Relaxed structures from a DFT study of Mg on Zr's site in ZrSiO4 (I41/amd)

They can include metastable forms and reference structures, such as a clean host or a free molecule. Learned potentials proposed many of the starting structures, and made any amorphous part.

A periodic cell (MgO64Si16Zr15, charge -2), relaxed in r2SCAN:
96
Lattice="6.6226 -6.6226 5.988 6.6226 6.6226 5.988 -6.6226 -6.6226 5.988" pbc="T T T"
O -1.224 -1.656 2.677
O 1.225 -1.656 2.677
Si 0 -1.656 3.742
Zr 3.314 1.657 3.742
O 3.323 -2.875 4.167
O 3.322 -0.438 4.168
O 0 -2.881 4.806
O 0 -0.431 4.807
Zr 0 -4.976 5.234
Si 3.344 -1.657 5.259
O -4.521 -4.976 5.658
O -2.087 -4.965 5.668
O 2.087 -4.965 5.668
O 4.521 -4.976 5.658
O 2.087 1.652 5.669
O 4.521 1.664 5.658
O 2.08 -1.657 6.29
O 4.533 -1.656 6.342
Si -3.311 -4.968 6.735
Si 3.31 -4.968 6.736
Zr 0.001 -1.658 6.743
Mg 6.624 -1.652 6.735
Si 3.312 1.656 6.736
Zr 6.622 4.966 6.728
O 6.623 -3.746 7.129
O 6.624 0.434 7.129
O 0 -6.184 7.167
O 6.622 -6.199 7.183
O 0 -3.75 7.154
O 6.624 2.888 7.182
O -3.315 -6.193 7.803
O 3.315 -6.193 7.802
O -3.302 -3.759 7.814
O 3.303 -3.758 7.813
O 3.303 0.445 7.813
O 3.314 2.88 7.803
Zr -3.303 -8.278 8.241
Zr 3.303 -8.278 8.239
Si 0 -4.961 8.237
Si 6.623 -4.934 8.212
Zr 3.368 -1.657 8.214
Si 6.623 1.623 8.211
O -1.22 -8.278 8.633
O 1.22 -8.278 8.633
O -1.224 -1.656 8.653
O 1.223 -1.656 8.654
O 5.343 -1.657 8.77
O 7.901 -1.656 8.768
O 5.405 -4.956 9.304
O 7.841 -4.957 9.304
O -1.231 -4.946 9.291
O 1.231 -4.946 9.291
O 5.406 1.644 9.304
O 7.84 1.644 9.304
Si 0 -8.28 9.729
Zr 3.308 -4.966 9.728
Si 0 -1.657 9.73
Si 6.623 -1.656 9.73
Zr 3.31 1.651 9.73
Zr 9.937 1.652 9.73
O 3.3 -9.497 10.155
O 3.301 -7.061 10.156
O 3.287 -2.889 10.17
O 9.958 -2.889 10.17
O 3.288 -0.425 10.17
O 9.958 -0.425 10.169
O 0 -9.56 10.688
O 0.001 -7.004 10.695
O 0 -2.882 10.805
O 6.623 -2.876 10.826
O 0 -0.433 10.806
O 6.623 -0.437 10.827
Zr 0 -11.534 11.246
Si 3.279 -8.279 11.247
Zr 0.001 -5.026 11.248
Zr 6.625 -4.959 11.219
Si 3.304 -1.657 11.222
Si 9.942 -1.656 11.222
O 2.103 -4.96 11.646
O 4.537 -4.971 11.657
O 2.091 -8.28 12.33
O 4.544 -8.279 12.278
O 2.094 -1.657 12.308
O 4.527 -1.657 12.292
O 8.719 -1.657 12.291
O 11.152 -1.656 12.307
Si 3.312 -4.967 12.724
Zr 6.624 -1.656 12.724
O 6.623 -6.186 13.14
O 6.623 -3.752 13.156
O 3.32 -6.178 13.801
O 3.309 -3.743 13.791
Zr 3.254 -8.28 14.203
Si 6.623 -4.976 14.226
O 5.391 -4.993 15.277
O 7.855 -4.993 15.278

A periodic cell (MgO64Si16Zr15), relaxed in r2SCAN:
96
Lattice="6.6226 -6.6226 5.988 6.6226 6.6226 5.988 -6.6226 -6.6226 5.988" pbc="T T T"
O -1.207 -1.69 2.669
O 1.233 -1.664 2.711
Si -0.01 -1.669 3.757
Zr 3.308 1.64 3.758
O 3.333 -2.859 4.165
O 3.29 -0.435 4.18
O -0.062 -0.458 4.839
O -0.057 -2.873 4.851
Zr -0.008 -4.985 5.232
Si 3.321 -1.653 5.264
O 4.515 -4.963 5.653
O -4.524 -4.949 5.672
O -2.091 -4.943 5.676
O 2.078 -4.911 5.656
O 4.535 1.637 5.661
O 2.093 1.656 5.675
O 2.057 -1.672 6.299
O 4.517 -1.62 6.332
Si -3.312 -4.943 6.75
Si 3.303 -4.941 6.724
Zr 0.021 -1.668 6.742
Si 3.321 1.649 6.74
Zr 6.662 4.973 6.756
Mg 6.423 -1.723 6.956
O 6.636 -3.757 7.14
O 6.583 0.439 7.095
O 0.045 -6.192 7.151
O 6.627 -6.207 7.196
O -0.054 -3.75 7.196
O 6.636 2.879 7.171
O -3.3 -6.172 7.819
O 3.3 -6.175 7.769
O -3.335 -3.732 7.84
O 3.313 -3.733 7.811
O 3.297 0.44 7.821
O 3.346 2.875 7.801
Zr 3.353 -8.271 8.18
Si 0.011 -4.991 8.246
Si 6.633 -4.942 8.226
Zr 3.364 -1.637 8.236
Si 6.609 1.611 8.21
Zr -3.292 -8.264 8.258
O 1.261 -8.397 8.572
O -1.172 -8.137 8.728
O -1.193 -1.654 8.652
O 1.24 -1.665 8.652
O 7.906 -1.672 8.661
O 5.38 -1.664 8.76
O 1.235 -4.956 9.31
O 7.844 -4.98 9.324
O 5.415 -4.942 9.312
O 5.397 1.638 9.306
O 7.827 1.644 9.298
O -1.18 -5.089 9.359
Si 0.09 -8.454 9.676
Zr 3.331 -4.914 9.712
Si 0.034 -1.66 9.734
Si 6.668 -1.665 9.719
Zr 3.294 1.654 9.735
Zr 9.931 1.677 9.73
O 3.365 -7.011 10.045
O 3.213 -9.471 10.136
O 3.313 -2.859 10.182
O 10.009 -2.881 10.191
O 3.309 -0.417 10.185
O 9.974 -0.428 10.189
O -0.081 -9.644 10.676
O 0.596 -7.213 10.785
O 0.015 -2.887 10.807
O 6.68 -2.878 10.816
O 0.027 -0.457 10.82
O 6.679 -0.445 10.805
Si 3.146 -8.188 11.099
Zr 6.617 -4.968 11.231
Si 9.981 -1.653 11.248
Si 3.334 -1.639 11.25
Zr -0.008 -11.592 11.258
Zr 0.026 -4.932 11.282
O 1.556 -7.891 11.741
O 4.536 -4.983 11.663
O 2.11 -4.947 11.651
O 2.12 -1.651 12.332
O 8.749 -1.659 12.284
O 4.56 -1.644 12.322
O 11.195 -1.649 12.311
O 4.123 -8.262 12.361
Si 3.318 -4.966 12.737
Zr 6.652 -1.662 12.699
O 6.616 -6.211 13.134
O 6.584 -3.76 13.171
O 3.25 -6.189 13.81
O 3.341 -3.739 13.806
Si 6.608 -5.003 14.226
Zr 3.328 -8.263 14.353
O 5.375 -5.062 15.273
O 7.843 -5.01 15.278

A periodic cell (MgO64Si16Zr15, charge +2), relaxed in r2SCAN:
96
Lattice="6.6226 -6.6226 5.988 6.6226 6.6226 5.988 -6.6226 -6.6226 5.988" pbc="T T T"
O -1.216 -1.701 2.667
O 1.218 -1.701 2.666
Si 0.001 -1.652 3.744
Zr 3.292 1.664 3.756
O 3.319 -2.886 4.175
O 3.349 -0.439 4.195
O 0.001 -2.983 4.666
O 0 -0.47 4.838
Zr -0.001 -5.027 5.334
Si 3.322 -1.673 5.256
O -4.533 -4.993 5.678
O -2.091 -4.979 5.691
O 2.09 -4.98 5.691
O 4.532 -4.992 5.68
O 2.11 1.659 5.676
O 4.568 1.67 5.673
O 6.622 -0.202 6.012
O 2.073 -1.676 6.296
O 4.529 -1.685 6.338
Si 3.335 1.662 6.744
Zr 6.623 5.04 6.722
Si -3.317 -4.974 6.753
Si 3.316 -4.975 6.753
Zr 0.002 -1.632 6.761
Mg 6.626 -1.994 6.902
O 0.002 -3.728 7.126
O 6.623 2.819 7.124
O -0.002 -6.182 7.212
O 6.622 -6.246 7.219
O 6.624 -3.86 7.182
O -3.311 -6.187 7.837
O 3.311 -6.187 7.837
O -3.337 -3.749 7.819
O 3.336 -3.748 7.818
O 3.314 0.44 7.809
O 3.33 2.881 7.812
Zr -3.31 -8.283 8.242
Zr 3.31 -8.283 8.238
Si -0.001 -4.917 8.222
Zr 3.363 -1.644 8.238
Si 6.622 -5.018 8.277
Si 6.621 2.189 8.558
O -1.22 -8.299 8.677
O 1.22 -8.295 8.68
O -1.225 -1.614 8.653
O 1.225 -1.613 8.653
O 5.391 -1.622 8.705
O 7.858 -1.628 8.707
O 5.404 -5.008 9.347
O 7.841 -5.009 9.347
O -1.22 -4.866 9.289
O 1.218 -4.87 9.291
O 5.37 1.639 9.304
O 7.872 1.635 9.302
Si -0.001 -8.402 9.72
Zr 3.328 -4.959 9.743
Si 0 -1.56 9.706
Si 6.623 -1.635 9.736
Zr 3.263 1.646 9.751
Zr 9.981 1.644 9.753
O 3.306 -9.506 10.161
O 3.279 -7.063 10.182
O 3.311 -2.876 10.171
O 9.936 -2.877 10.173
O 3.309 -0.427 10.169
O 9.937 -0.428 10.17
O -0.01 -6.908 10.611
O 6.621 -2.873 10.81
O 0 -2.77 10.802
O -0.001 -0.375 10.81
O 6.622 -0.432 10.845
O 0 -9.485 10.856
Zr -0.001 -4.766 11.116
Si 3.304 -8.295 11.245
Zr 6.624 -4.952 11.248
Si 3.317 -1.649 11.235
Si 9.929 -1.65 11.236
Zr -0.001 -11.546 11.27
O 2.052 -4.955 11.661
O 4.511 -4.962 11.664
O 2.096 -8.31 12.325
O 4.553 -8.3 12.284
O 11.156 -1.651 12.303
O 2.091 -1.649 12.303
O 4.531 -1.649 12.316
O 8.713 -1.65 12.315
Si 3.285 -4.962 12.731
Zr 6.624 -1.663 12.712
O 6.621 -6.169 13.152
O 6.622 -3.738 13.154
O 3.307 -6.182 13.797
O 3.289 -3.742 13.8
Zr 3.261 -8.268 14.225
Si 6.622 -4.953 14.23
O 5.403 -4.938 15.295
O 7.841 -4.938 15.296

A periodic cell (MgO64Si16Zr15, charge -1, atomic moments summing to 0.9 μB), relaxed in r2SCAN:
96
Lattice="6.6226 -6.6226 5.988 6.6226 6.6226 5.988 -6.6226 -6.6226 5.988" pbc="T T T"
O -1.225 -1.656 2.677
O 1.225 -1.656 2.676
Si 0 -1.656 3.742
Zr 3.313 1.656 3.741
O 3.322 -2.875 4.168
O 3.321 -0.437 4.169
O 0 -2.881 4.806
O 0 -0.432 4.807
Zr 0 -4.976 5.235
Si 3.343 -1.657 5.256
O -4.523 -4.976 5.66
O -2.087 -4.966 5.667
O 2.087 -4.966 5.667
O 4.523 -4.976 5.661
O 2.088 1.653 5.667
O 4.524 1.664 5.661
O 2.083 -1.657 6.291
O 4.537 -1.656 6.338
Si -3.31 -4.969 6.735
Si 3.31 -4.969 6.736
Zr 0.001 -1.658 6.744
Mg 6.623 -1.655 6.735
Si 3.31 1.657 6.736
Zr 6.622 4.966 6.727
O 6.623 -3.741 7.133
O 6.624 0.428 7.134
O 0 -6.184 7.169
O 6.623 -6.197 7.181
O 0 -3.75 7.153
O 6.623 2.884 7.181
O -3.313 -6.192 7.804
O 3.313 -6.192 7.804
O -3.303 -3.756 7.811
O 3.303 -3.756 7.811
O 3.303 0.442 7.81
O 3.313 2.879 7.804
Zr -3.303 -8.278 8.239
Zr 3.303 -8.279 8.236
Si 0 -4.961 8.237
Si 6.623 -4.936 8.214
Zr 3.359 -1.656 8.218
Si 6.623 1.624 8.215
O -1.221 -8.278 8.636
O 1.221 -8.278 8.636
O -1.223 -1.656 8.654
O 1.224 -1.656 8.654
O 5.343 -1.657 8.769
O 7.902 -1.656 8.768
O 5.404 -4.958 9.303
O 7.841 -4.958 9.302
O -1.231 -4.945 9.291
O 1.231 -4.944 9.292
O 5.405 1.645 9.303
O 7.842 1.645 9.303
Si 0 -8.279 9.728
Zr 3.309 -4.966 9.729
Si 0 -1.656 9.73
Si 6.623 -1.656 9.731
Zr 3.311 1.652 9.729
Zr 9.936 1.653 9.731
O 3.301 -9.498 10.156
O 3.302 -7.061 10.157
O 3.287 -2.888 10.169
O 9.959 -2.888 10.169
O 3.287 -0.425 10.169
O 9.959 -0.425 10.169
O 0 -9.559 10.69
O 0 -7.002 10.693
O 0 -2.881 10.805
O 6.623 -2.877 10.824
O 0 -0.433 10.806
O 6.623 -0.436 10.824
Zr 0 -11.543 11.242
Si 3.281 -8.28 11.245
Zr 0.001 -5.016 11.243
Zr 6.624 -4.959 11.222
Si 3.304 -1.656 11.223
Si 9.942 -1.656 11.223
O 2.1 -4.959 11.649
O 4.536 -4.97 11.655
O 2.085 -8.279 12.326
O 4.541 -8.28 12.279
O 2.094 -1.657 12.308
O 4.529 -1.657 12.291
O 8.717 -1.657 12.29
O 11.153 -1.657 12.307
Si 3.314 -4.966 12.724
Zr 6.624 -1.656 12.724
O 6.623 -6.186 13.14
O 6.623 -3.751 13.157
O 3.321 -6.18 13.798
O 3.31 -3.744 13.792
Zr 3.264 -8.28 14.206
Si 6.623 -4.975 14.224
O 5.392 -4.993 15.278
O 7.854 -4.993 15.279

A periodic cell (MgO64Si16Zr15, charge +1, atomic moments summing to 0.9 μB), relaxed in r2SCAN:
96
Lattice="6.6226 -6.6226 5.988 6.6226 6.6226 5.988 -6.6226 -6.6226 5.988" pbc="T T T"
O -1.23 -1.499 2.617
O 1.23 -1.498 2.617
Si 0 -1.591 3.653
Zr 3.302 1.656 3.756
O 0.001 -3.17 4.112
O 3.267 -2.877 4.156
O 3.343 -0.436 4.196
O 0.001 -0.596 4.9
Zr 0.001 -5.137 5.311
Si 3.299 -1.674 5.259
O -4.515 -4.975 5.676
O -2.071 -4.967 5.691
O 2.071 -4.968 5.691
O 4.516 -4.975 5.676
O 2.114 1.661 5.679
O 4.585 1.658 5.691
O 6.618 -0.209 6.018
O 2.038 -1.717 6.289
O 4.507 -1.687 6.336
Zr 6.622 5.075 6.71
Si -3.305 -4.965 6.753
Si 3.305 -4.966 6.753
Zr 0.001 -1.584 6.847
Si 3.34 1.653 6.751
Mg 6.624 -1.997 6.921
O 0.001 -3.722 7.065
O 0 -6.178 7.226
O 6.623 -6.194 7.16
O 6.623 -3.842 7.206
O 6.623 2.899 7.251
O -3.277 -6.185 7.828
O 3.276 -6.186 7.827
O -3.332 -3.758 7.835
O 3.333 -3.758 7.834
O 3.274 0.428 7.806
O 3.357 2.877 7.817
Zr -3.315 -8.276 8.242
Zr 3.315 -8.276 8.24
Si 0 -4.884 8.214
Zr 3.384 -1.656 8.227
Si 6.623 -5.017 8.275
O -1.219 -8.292 8.696
O 1.218 -8.292 8.697
O 7.858 -1.654 8.71
O -1.223 -1.607 8.677
O 1.223 -1.607 8.678
O 5.391 -1.648 8.706
Si 6.622 2.333 8.747
O -1.208 -4.834 9.298
O 1.207 -4.832 9.299
O 5.375 1.495 9.285
O 7.869 1.493 9.283
O 5.411 -5.052 9.356
O 7.834 -5.051 9.356
Si -0.001 -8.392 9.734
Zr 3.32 -4.968 9.741
Si 6.623 -1.682 9.729
Si 0 -1.544 9.73
Zr 3.304 1.637 9.743
Zr 9.94 1.636 9.745
O 3.356 -9.498 10.145
O 3.28 -7.059 10.183
O 3.317 -2.889 10.174
O 9.931 -2.89 10.175
O 3.319 -0.437 10.173
O 9.927 -0.438 10.174
O 0.003 -6.881 10.628
O 6.62 -2.914 10.811
O -0.001 -2.752 10.825
O -0.001 -0.349 10.807
O -0.002 -9.454 10.885
O 6.622 -0.506 10.879
Si 3.323 -8.296 11.249
Zr 6.623 -4.969 11.246
Zr -0.001 -4.716 11.167
Si 3.321 -1.662 11.233
Si 9.924 -1.663 11.233
Zr 0 -11.517 11.284
O 2.035 -4.967 11.679
O 4.507 -4.961 11.666
O 2.116 -8.309 12.326
O 4.586 -8.336 12.279
O 2.094 -1.654 12.293
O 4.535 -1.664 12.323
O 8.71 -1.667 12.322
O 11.152 -1.655 12.294
Si 3.281 -4.97 12.738
Zr 6.623 -1.691 12.742
O 6.622 -6.146 13.175
O 6.621 -3.737 13.158
O 3.347 -6.193 13.795
O 3.265 -3.745 13.804
Zr 3.239 -8.279 14.215
Si 6.622 -4.931 14.257
O 5.398 -4.911 15.31
O 7.846 -4.911 15.31

A periodic cell (MgO168Si42Zr41, charge -2), relaxed in r2SCAN:
252
Lattice="-13.2452 0 5.988 -6.6226 -13.2452 0 3.3113 3.3113 14.9701" pbc="T T T"
O -4.537 -8.278 0.35
Si -3.307 -4.963 0.749
O -6.623 -10.362 1.145
O -6.623 -12.814 1.2
O -9.934 -12.816 1.818
O -3.296 -6.172 1.83
O -3.31 -3.74 1.82
Si -6.624 -11.547 2.227
Si -6.622 -5.009 2.229
Zr -3.312 -1.655 2.247
O -5.4 -1.655 2.674
O -1.221 -1.655 2.674
O -7.898 -8.279 2.776
O -5.352 -8.278 2.775
O -12.029 -11.604 3.318
O -7.839 -11.575 3.322
O -7.838 -4.982 3.323
O -5.407 -4.982 3.323
Zr -9.929 -11.578 3.739
Si -6.625 -8.278 3.742
Zr -9.927 -4.98 3.741
Zr -3.318 -4.978 3.74
Si -6.622 -1.66 3.742
O -9.965 -9.511 4.186
O -9.964 -7.047 4.186
O -3.288 -7.045 4.186
O -9.934 -2.878 4.168
O -3.311 -2.877 4.17
O -3.31 -0.434 4.169
O -13.234 -9.498 4.81
O -6.625 -9.494 4.845
O -13.234 -7.053 4.81
O -6.626 -7.062 4.845
O -6.622 -2.878 4.816
O -6.624 -0.439 4.815
O 0 -0.434 4.817
Zr -13.246 -11.585 5.234
Zr -6.624 -11.573 5.232
Si -9.951 -8.279 5.238
Zr -13.244 -4.958 5.239
Zr -6.621 -4.983 5.233
Si -9.933 -1.658 5.238
Si -3.31 -1.656 5.239
O -17.762 -11.603 5.655
O -15.329 -11.591 5.666
O -11.157 -11.6 5.668
O -8.715 -11.594 5.668
O -11.155 -4.954 5.67
O -8.713 -4.963 5.669
O -4.529 -4.962 5.67
O -2.087 -4.958 5.67
O -15.331 -8.278 6.285
O -11.165 -8.278 6.324
O -8.731 -8.279 6.316
O -4.526 -8.279 6.316
O -11.149 -1.657 6.313
O -8.713 -1.658 6.311
O -4.529 -1.656 6.312
O -2.09 -1.656 6.312
Si -16.553 -11.592 6.736
Si -9.936 -11.593 6.736
Zr -13.274 -8.273 6.737
Zr -6.629 -8.277 6.728
Si -9.934 -4.964 6.738
Si -3.309 -4.965 6.739
Zr -6.622 -1.66 6.733
Zr -13.246 -1.624 6.731
O -13.245 -10.373 7.16
O -6.626 -10.37 7.17
O -13.244 -6.176 7.161
O -6.627 -6.186 7.168
O -13.243 -3.734 7.162
O -6.624 -3.745 7.162
O -6.624 0.433 7.162
O 0 0.434 7.163
O -16.543 -10.384 7.817
O -9.939 -10.375 7.811
O -9.937 -6.183 7.812
O -3.308 -6.186 7.809
O -9.931 -3.745 7.813
O -3.309 -3.744 7.81
O -9.933 0.43 7.806
O -3.312 0.433 7.809
Si -13.248 -11.59 8.232
Zr -16.637 -8.277 8.205
Zr -9.947 -8.279 8.228
Zr -3.317 -8.276 8.233
Si -13.244 -4.955 8.232
Si -6.623 -4.964 8.235
Zr -9.936 -1.652 8.234
Zr -3.311 -1.659 8.237
Si -0.002 1.653 8.235
O -14.483 -8.277 8.646
O -12.036 -8.277 8.664
O -7.853 -8.279 8.657
O -5.409 -8.28 8.658
O -12.022 -1.655 8.663
O -7.843 -1.656 8.657
O -5.405 -1.654 8.658
O -1.216 -1.655 8.658
O -18.654 -11.574 9.31
O -14.464 -11.597 9.308
O -12.027 -11.59 9.305
O -14.46 -4.954 9.309
O -12.023 -4.961 9.306
O -7.842 -4.963 9.307
O -5.401 -4.963 9.3
O -1.222 1.65 9.307
O 1.218 1.654 9.308
Zr -16.566 -11.576 9.727
Si -13.271 -8.278 9.721
Si -6.631 -8.28 9.727
Zr -9.927 -4.967 9.735
Zr -3.306 -4.968 9.74
Si -13.245 -1.65 9.73
Si -6.624 -1.656 9.731
Si 0.004 -1.655 9.731
Zr -3.312 1.651 9.733
O -3.312 -0.436 10.148
O -16.534 -9.51 10.173
O -9.939 -9.502 10.155
O -9.938 -7.06 10.157
O -3.312 -7.067 10.151
O -9.932 -2.874 10.158
O -3.309 -2.866 10.151
O -9.932 -0.434 10.156
O -13.258 -9.497 10.8
O -6.636 -9.502 10.796
O -13.257 -7.059 10.8
O -6.631 -7.06 10.798
O -13.242 -2.872 10.803
O -6.627 -2.876 10.8
O -6.629 -0.434 10.799
O 0.009 -0.432 10.799
Si -16.554 -8.277 11.225
Si -9.935 -8.282 11.227
Si -3.312 -8.284 11.231
Zr -13.246 -4.966 11.226
Zr -6.603 -4.969 11.235
Si -9.929 -1.652 11.228
Si -3.31 -1.651 11.233
Zr -6.627 1.654 11.227
Zr -0.001 1.656 11.232
O -4.523 -4.966 11.623
O -2.089 -4.966 11.621
O -17.778 -11.596 11.656
O -15.337 -11.597 11.656
O -11.151 -4.969 11.652
O -8.712 -4.969 11.652
O -4.533 1.645 11.654
O -2.096 1.644 11.654
O 2.092 1.669 11.655
O -15.337 -8.278 12.308
O -11.157 -8.284 12.296
O -8.715 -8.283 12.298
O -4.545 -8.304 12.28
O -11.151 -1.654 12.299
O -8.711 -1.655 12.301
O -4.542 -1.634 12.283
O -2.078 -1.632 12.283
Zr -13.251 -8.277 12.722
Zr -6.612 -8.271 12.725
Si -9.929 -4.972 12.727
Si -3.305 -4.967 12.723
Zr -13.243 -1.652 12.722
Zr -6.609 -1.665 12.728
Zr -0.01 -1.665 12.728
Si -3.314 1.631 12.733
Si -9.936 1.652 12.725
O -13.246 -10.37 13.149
O -6.633 -10.371 13.146
O -13.236 -6.185 13.147
O -6.608 -6.183 13.144
O -6.608 -3.753 13.145
O -13.234 -3.746 13.148
O -6.631 0.438 13.146
O 0.008 0.438 13.146
O -3.309 -6.24 13.69
O -3.308 -3.697 13.694
O -16.558 -10.373 13.796
O -9.938 -10.381 13.792
O -9.936 -6.195 13.793
O -9.935 -3.748 13.794
O -9.936 0.434 13.799
O -3.313 0.418 13.808
Zr -9.933 -8.289 14.221
Zr -3.312 -8.198 14.249
Si -13.231 -4.966 14.223
Si -6.582 -4.968 14.24
Zr -9.93 -1.66 14.223
Si -6.626 1.654 14.221
Si -0.001 1.656 14.22
Zr -3.309 -1.737 14.251
O -14.464 -8.279 14.646
O -12.027 -8.282 14.642
O -7.849 -8.282 14.647
O -5.418 -8.292 14.637
O -12.024 -1.654 14.644
O -7.848 -1.654 14.649
O -5.417 -1.642 14.639
O -1.204 -1.642 14.639
O -14.457 -4.966 15.284
O -12.013 -4.968 15.294
O -7.848 -4.968 15.268
O -5.397 -4.968 15.322
O -7.846 1.656 15.292
O -5.408 1.654 15.294
O -1.22 1.654 15.293
O 1.217 1.658 15.293
Si -13.244 -8.28 15.718
Si -6.626 -8.282 15.718
Zr -9.906 -4.973 15.728
Mg -3.312 -4.966 15.717
Si -6.625 -1.652 15.72
Zr -3.312 1.623 15.714
Zr -9.936 1.66 15.722
O -16.558 -9.5 16.134
O -9.938 -9.511 16.141
O -9.936 -7.071 16.141
O -9.934 -2.87 16.143
O -3.311 -2.883 16.116
O -9.936 -0.433 16.146
O -3.311 -0.432 16.17
O -13.239 -9.502 16.786
O -13.238 -7.059 16.786
O -6.639 -7.074 16.799
O -13.237 -2.875 16.787
O -6.636 -2.861 16.8
O -6.625 -0.428 16.789
Si -9.937 -8.291 17.214
Zr -13.246 -4.968 17.221
Zr -6.547 -4.968 17.189
Si -9.935 -1.653 17.219
Zr -6.622 1.656 17.219
O -11.144 -4.967 17.642
O -8.7 -4.967 17.629
O -8.716 1.666 17.643
O -4.533 1.654 17.643
O -15.325 -8.304 18.269
O -11.157 -8.283 18.286
O -11.156 -1.653 18.288
O -8.716 -1.644 18.291
Zr -13.257 -8.27 18.714
Si -9.914 -4.964 18.706
Si -9.934 1.68 18.722
O -13.256 -6.183 19.132
O -13.256 -3.752 19.132
O -6.615 2.873 19.135
O -9.935 0.448 19.783
O -9.933 2.893 19.797
Si -13.284 -4.967 20.226
O -12.018 -1.653 20.637
